Computed properties of Hf3Ru3GeSi2 (P-62m)

The starting structure is a calculated one from the Open Quantum Materials Database.

How was it computed?
Our DFT code relaxed the cell in r2SCAN, with our DFT code's soft PAW datasets, plane waves to 500 eV, Gaussian smearing of 0.1 eV. That geometry also served for the hybrid HSE06 (our DFT code). A copy was also relaxed with PBEsol (our DFT code) and the machine-learned potential SevenNet-0.

Computing times, on virtual CPUs of a shared AMD EPYC server
Method | k-points | One run
r2SCAN (our DFT code) | 6×6×9 | 90 s on 1 CPU
r2SCAN (VASP) | 6×6×9 | not given
PBEsol (our DFT code) | 6×6×9 | 56 s on 1 CPU
SCAN+rVV10 (VASP) | 6×6×9 | not given
r2SCAN+SOC (our DFT code) | 6×6×9 | 2 min on 2 CPUs
HSE06 (our DFT code) | 6×6×9 | 69 s on 8 CPUs
SevenNet-0 | n/a | under 1 s on 1 CPU
PBEsol+DMFT (w2dynamics) | 10×8×8 | not given
One run is the wall time to compute the 9-atom cell from scratch, at fixed geometry with those k-points, plus any analysis of its bands, orbitals and charges, which differs between methods. DMFT's k-points and times are for primitive cells, which can have fewer atoms, and one run covers its bands and all the iterations of its loop.

A machine-learned potential finds that this structure, once disturbed, distorts and gains at least 15 meV per atom. HSE06 tends to make a metal's bands too wide and its moments too large, so a GGA is often nearer to measurement. The density of states is a broadened average over interpolated bands, and can be 20% or more from the value at the Fermi level itself.

Where are the atoms?
The crystal is hexagonal, P-62m (No. 189), with a = 6.613 Å, c = 3.753 Å. Its sites are Si 2d (1/3, 2/3, 1/2); Ge 1a (0, 0, 0); Ru 3g (0, 0.7498, 1/2); Hf 3f (0, 0.4211, 0).

What is known of its stability?
At 0 K, PBEsol finds no imaginary vibration at the zone centre, though SevenNet-0 finds it unstable, with imaginary vibration in a supercell of 72 atoms (down to 40i cm⁻¹).

What does the calculation predict?
Property | Method and value
Formation energy (eV/atom) | r2SCAN gives −0.891, PBEsol gives −0.876, SevenNet-0 gives −0.895
Volume per atom (Å³) | r2SCAN gives 15.80, PBEsol gives 15.57, SevenNet-0 gives 16.09
Bulk modulus (GPa) | PBEsol gives 212, SevenNet-0 gives 188
Density of states at E_F (states/eV per atom) | r2SCAN gives 0.41, HSE06 gives 0.32, PBEsol gives 0.43
Shear modulus (GPa) | PBEsol gives 108, SevenNet-0 gives 43
Debye temperature from elasticity (K) | PBEsol gives 408, SevenNet-0 gives 262
Highest phonon at Γ (cm⁻¹) | PBEsol gives 381, SevenNet-0 gives 332

It has no band gap in r2SCAN, and the states at the Fermi level are mainly Ru d and Hf d. It has none in HSE06 either. Dynamical mean-field theory (PBEsol+DMFT in w2dynamics; U = 4.7 eV and J = 0.62 eV on Ru d) describes the paramagnet at 600 K. Such results depend on U and J. The paramagnet is a Fermi liquid. It has a mass enhancement of 1.1 and no large unscreened d moment.